SmYCo (Immm)

This crystal was built from LaYCo (Immm) by replacing La by Sm.

VASP relaxed the cell in PBEsol, with PBE PAW potentials (Co, Y_sv, Sm), a 500 eV cutoff, Gaussian smearing of 0.1 eV. A copy was also relaxed with the machine-learned potential PET-OMat-S.

Computing times, on virtual CPUs of a shared Intel Xeon server
Method | k-points | One run
PBEsol (VASP) | 10×10×10 | not given
PET-OMat-S | n/a | under 1 s on 1 CPU
PBEsol+DMFT (w2dynamics) | 10×10×10 | 9.3 min on 8 CPUs
One run is the wall time to compute the 6-atom cell from scratch, at fixed geometry with those k-points, plus any analysis of its bands, orbitals and charges, which differs between methods. DMFT's k-points and times are for primitive cells, which can have fewer atoms, and one run covers its bands and all the iterations of its loop.

A machine-learned potential finds that this structure, once disturbed, distorts and gains at least 7 meV per atom. PBEsol: Without U the 4f levels lie too near the Fermi level. The spins were started parallel, and another order may lie lower.

Property | Method and value
Formation energy (eV/atom) | PET-OMat-S gives −0.103
Volume per atom (Å³) | PET-OMat-S gives 24.98

Dynamical mean-field theory (PBEsol+DMFT in w2dynamics; U = 7.3 eV and J = 0.88 eV on Co d; no 4f states) describes the paramagnet at 600 K. Such results depend on U and J. The paramagnet is a Fermi liquid. It has a mass enhancement of 1.1 and no large unscreened d moment.

At 0 K, PET-OMat-S finds a vibration that is very soft or unstable.

The crystal is orthorhombic (Immm). Its primitive cell in POSCAR format:
SmYCo
1.0
-3.674 0 0
0 6.8218 0
1.837 -3.4109 -5.839
Co Y Sm
2 2 2
Direct
0.3994 0.8994 0.7989
0.6006 0.1006 0.2011
0 0.2465 0
0 0.7535 0
0.729 0.729 0.4579
0.271 0.271 0.5421